Relaxed structures: BiAlO3

In BiAlO3, one Al atom in 8 was replaced by Si, Zn or Pb. All runs used one cell of 40 atoms, in which the atoms and the lattice relaxed.

Si substituting for Al in BiAlO3 (R3c), 1 in 8, relaxed in PBEsol (VASP):
{"group": "R3", "cell": {"a": 10.691, "c": 13.201}, "sites": [["Al", "3a", 0, 0, 0.7793], ["Al", "9b", 0.1669, 0.3341, 0.6118], ["Al", "9b", 0.1676, 0.832, 0.1108], ["Bi", "3a", 0, 0, 0.009], ["Bi", "3a", 0, 0, 0.5129], ["Bi", "9b", 0.0004, 0.5013, 0.5087], ["Bi", "9b", 0.1684, 0.3369, 0.3428], ["O", "9b", 0.0652, 0.162, 0.2098], ["O", "9b", 0.0679, 0.8966, 0.7041], ["O", "9b", 0.069, 0.3976, 0.7065], ["O", "9b", 0.0696, 0.6719, 0.2035], ["O", "9b", 0.1018, 0.6696, 0.7045], ["O", "9b", 0.1031, 0.4293, 0.2054], ["O", "9b", 0.1558, 0.0941, 0.3693], ["O", "9b", 0.1622, 0.0626, 0.8712], ["Si", "3a", 0, 0, 0.2816]]}

Zn substituting for Al in BiAlO3 (R3c), 1 in 8, spin-polarized, relaxed in PBEsol (VASP):
{"group": "R3", "cell": {"a": 10.804, "c": 13.312}, "sites": [["Al", "3a", 0, 0, 0.7771], ["Al", "9b", 0.0005, 0.5002, 0.779], ["Al", "9b", 0.0009, 0.5012, 0.2793], ["Bi", "3a", 0, 0, 0.0057], ["Bi", "3a", 0, 0, 0.5011], ["Bi", "9b", 0.0014, 0.4994, 0.0072], ["Bi", "9b", 0.0038, 0.5014, 0.5075], ["O", "9b", 0.001, 0.22, 0.5354], ["O", "9b", 0.057, 0.1866, 0.2048], ["O", "9b", 0.0575, 0.6745, 0.2105], ["O", "9b", 0.0585, 0.3894, 0.7019], ["O", "9b", 0.0637, 0.8914, 0.7062], ["O", "9b", 0.1158, 0.6755, 0.7099], ["O", "9b", 0.1616, 0.0602, 0.8727], ["O", "9b", 0.1672, 0.119, 0.377], ["Zn", "3a", 0, 0, 0.2698]]}

Pb substituting for Al in BiAlO3 (R3c), 1 in 8, spin-polarized, relaxed in PBEsol (VASP):
{"group": "R3", "cell": {"a": 10.967, "c": 13.343}, "sites": [["Al", "3a", 0, 0, 0.7766], ["Al", "9b", 0.0004, 0.4998, 0.2794], ["Al", "9b", 0.1658, 0.3369, 0.1097], ["Bi", "3a", 0, 0, 0.0043], ["Bi", "3a", 0, 0, 0.5057], ["Bi", "9b", 0.0171, 0.5204, 0.5111], ["Bi", "9b", 0.1604, 0.3427, 0.3417], ["O", "9b", 0.0071, 0.2768, 0.0241], ["O", "9b", 0.0099, 0.2206, 0.529], ["O", "9b", 0.0525, 0.2095, 0.2067], ["O", "9b", 0.058, 0.6767, 0.2164], ["O", "9b", 0.0765, 0.9043, 0.7064], ["O", "9b", 0.1185, 0.6794, 0.7178], ["O", "9b", 0.1604, 0.0783, 0.8728], ["O", "9b", 0.1669, 0.1298, 0.3792], ["Pb", "3a", 0, 0, 0.2585]]}

Pb substituting for Al in BiAlO3 (R3c), 1 in 8, spin-polarized, relaxed in r2SCAN (VASP):
{"group": "R3", "cell": {"a": 11.008, "c": 13.527}, "sites": [["Al", "3a", 0, 0, 0.7783], ["Al", "9b", 0.1613, 0.3343, 0.1062], ["Al", "9b", 0.1664, 0.3345, 0.6135], ["Bi", "3a", 0, 0, 0.0017], ["Bi", "3a", 0, 0, 0.5019], ["Bi", "9b", 0.0159, 0.5262, 0.5079], ["Bi", "9b", 0.1601, 0.3457, 0.334], ["O", "9b", 0.0041, 0.2732, 0.0251], ["O", "9b", 0.007, 0.2206, 0.5357], ["O", "9b", 0.0576, 0.6723, 0.2175], ["O", "9b", 0.0584, 0.2083, 0.204], ["O", "9b", 0.0762, 0.9042, 0.7097], ["O", "9b", 0.1144, 0.6779, 0.7178], ["O", "9b", 0.1592, 0.0809, 0.8754], ["O", "9b", 0.1681, 0.1229, 0.3815], ["Pb", "3a", 0, 0, 0.2614]]}
